Crystal record: Y2Pt10Zn3Ga (Amm2)

This crystal was derived from YPt5Al2 (I4/mmm) by replacing 25% of the Al by Ga in an ordered pattern, then replacing Al by Zn.

How was it computed?
VASP relaxed the cell in r2SCAN, with PBE PAW potentials (Zn, Ga_d, Y_sv, Pt), a 450 eV cutoff, Gaussian smearing of 0.1 eV. A copy was also relaxed with PBEsol (VASP) and the machine-learned potential PET-OMat-S.

Computing times, on virtual CPUs of a shared Intel Xeon server
Method | k-points | One run
r2SCAN (VASP) | 6×5×6 | not given
r2SCAN (GPAW) | 6×5×6 | 10 min on 8 CPUs
PBEsol (VASP) | 6×5×6 | not given
SCAN+rVV10 (VASP) | 6×5×6 | not given
PET-OMat-S | n/a | under 1 s on 1 CPU
One run is the wall time to compute the 16-atom cell from scratch, at fixed geometry with those k-points, plus any analysis of its bands, orbitals and charges, which differs between methods.

The density of states is a broadened average over interpolated bands, and can be 20% or more from the value at the Fermi level itself.

Where are the atoms?
data_Y2Pt10Zn3Ga
_symmetry_space_group_name_H-M 'Amm2'
_symmetry_Int_Tables_number 38
_cell_length_a 5.801
_cell_length_b 5.802
_cell_length_c 15.06
_cell_angle_alpha 90
_cell_angle_beta 90
_cell_angle_gamma 90
loop_
_atom_site_label
_atom_site_fract_x
_atom_site_fract_y
_atom_site_fract_z
Ga1 0 0 0.254
Zn1 0.5 0 0.7508
Zn2 0.5 0 0.2477
Zn3 0 0 0.7481
Y1 0 0 0.9994
Y2 0.5 0 0.5002
Pt1 0 0 0.5005
Pt2 0.5 0 0.9998
Pt3 0.2485 0.2486 0.1403
Pt4 0.2502 0.2498 0.3596

What does the calculation predict?
Formation energy (eV/atom): r2SCAN gives −0.853, PBEsol gives −0.782, PET-OMat-S gives −0.794
Volume per atom (Å³): r2SCAN gives 15.84, PBEsol gives 15.50, PET-OMat-S gives 16.15
Bulk modulus (GPa): PET-OMat-S gives 171
Density of states within 0.4 eV of E_F (states/eV per atom): r2SCAN gives 0.35, PBEsol gives 0.39

It has no band gap in r2SCAN, and the states at the Fermi level are mainly Pt d.

What is known of its stability?
At 0 K, PET-OMat-S finds no imaginary vibration in a supercell of 64 atoms.